Relaxed structures: MgCd2S3

In MgCd2S3, every Cd atom was replaced by Ca or Hg. Each began in the structure of MgCd2S3, and the atoms and the lattice relaxed within its symmetry.

MgCd2S3 (Immm), relaxed in PBEsol (VASP):
{"group": "Immm", "cell": {"a": 3.777, "b": 5.34, "c": 11.334}, "sites": [["Cd", "4i", 0, 0, 0.3322], ["Mg", "2a", 0, 0, 0], ["S", "2d", 0, 0.5, 0], ["S", "4j", 0, 0.5, 0.3397]]}

MgCd2S3 (Immm), relaxed in LDA (Quantum ESPRESSO):
{"group": "Immm", "cell": {"a": 3.741, "b": 5.287, "c": 11.22}, "sites": [["Cd", "4i", 0, 0, 0.3322], ["Mg", "2a", 0, 0, 0], ["S", "2d", 0, 0.5, 0], ["S", "4j", 0, 0.5, 0.3394]]}

MgCa2S3 (Immm), relaxed in LDA (Quantum ESPRESSO):
{"group": "Immm", "cell": {"a": 3.824, "b": 5.475, "c": 11.476}, "sites": [["Ca", "4i", 0, 0, 0.3321], ["Mg", "2a", 0, 0, 0], ["S", "2d", 0, 0.5, 0], ["S", "4j", 0, 0.5, 0.3445]]}

MgHg2S3 (Immm), unstable to distortion according to a learned potential, relaxed in PBEsol (VASP) (doubtful):
{"group": "Immm", "cell": {"a": 3.834, "b": 5.309, "c": 11.582}, "sites": [["Hg", "4i", 0, 0, 0.3341], ["Mg", "2a", 0, 0, 0], ["S", "2d", 0, 0.5, 0], ["S", "4j", 0, 0.5, 0.344]]}

MgHg2S3 (Immm), unstable to distortion according to a learned potential, relaxed in LDA (Quantum ESPRESSO):
{"group": "Immm", "cell": {"a": 3.797, "b": 5.253, "c": 11.464}, "sites": [["Hg", "4i", 0, 0, 0.3341], ["Mg", "2a", 0, 0, 0], ["S", "2d", 0, 0.5, 0], ["S", "4j", 0, 0.5, 0.3437]]}

MgHg2S3 (Immm), held on the lattice of MgCd2S3, relaxed in PBEsol (VASP):
{"group": "Immm", "cell": {"a": 3.777, "b": 5.339, "c": 11.334}, "sites": [["Hg", "4i", 0, 0, 0.333], ["Mg", "2a", 0, 0, 0], ["S", "2d", 0, 0.5, 0], ["S", "4j", 0, 0.5, 0.3436]]}

MgHg2S3 (Immm), held on the lattice of MgCd2S3, relaxed in LDA (Quantum ESPRESSO):
{"group": "Immm", "cell": {"a": 3.741, "b": 5.287, "c": 11.219}, "sites": [["Hg", "4i", 0, 0, 0.3331], ["Mg", "2a", 0, 0, 0], ["S", "2d", 0, 0.5, 0], ["S", "4j", 0, 0.5, 0.3434]]}
